Computed properties of In2GeBr2I2 (C2/m)

This crystal was derived from In2SnBr2I2 (C2/m) by replacing Sn by Ge.

The DFT code relaxed the cell in PBEsol, with the DFT code's soft PAW datasets, plane waves to 420 eV, Gaussian smearing of 0.02 eV. That geometry also served for the hybrid HSE06. A copy was also relaxed with the machine-learned potential SevenNet-l3i5.

Computing times, on virtual CPUs of a shared Intel Xeon server
Method | k-points | One run
PBEsol | 6×3×6 | 3.2 min on 1 CPU
r2SCAN | 6×3×6 | 2 min on 1 CPU
HSE06 | 3×2×3 | 2.8 min on 1 CPU
DD-RSH-CAM | 3×2×3 | 3.3 min on 1 CPU
SevenNet-l3i5 | n/a | under 1 s on 1 CPU
One run is the wall time to compute the 7-atom cell from scratch, at fixed geometry with those k-points, plus any analysis of its bands, orbitals and charges, which differs between methods. One run of DD-RSH-CAM leaves out the run for its permittivity.

A machine-learned potential finds that this structure, once disturbed, distorts and gains at least 11 meV per atom. Spin-orbit coupling is left out of the properties listed below, though the crystal holds I. The formation energy's elemental references include the Br2 molecule and the I2 molecule.

Property | Method and value
Band gap (eV) | PBEsol gives 1.07, HSE06 gives 1.61
Formation energy (eV/atom) | PBEsol gives −0.611, SevenNet-l3i5 gives −0.598
Volume per atom (Å³) | PBEsol gives 33.07, SevenNet-l3i5 gives 37.25
Bulk modulus (GPa) | PBEsol gives 20, SevenNet-l3i5 gives 12
Harmonic-mean electron mass (m_e) | PBEsol gives 0.488
Harmonic-mean hole mass (m_e) | PBEsol gives 0.40

In PBEsol the gap is nearly direct; the valence edge is mainly I p and In s.

At 0 K, PBEsol finds it unstable, with imaginary vibration at the zone centre (down to 27i cm⁻¹).

The crystal is monoclinic (C2/m). Its primitive cell in POSCAR format:
In2GeBr2I2
1.0
0 4.1733 0
-3.1009 0 7.2048
7.6986 -2.0866 0.0017
Br In Ge I
2 2 1 2
Direct
0.4783 0.2209 0.9567
0.5217 0.7791 0.0433
0.1249 0.5611 0.2497
0.8751 0.4389 0.7503
0 0 0
0.2058 0.2282 0.4116
0.7942 0.7718 0.5884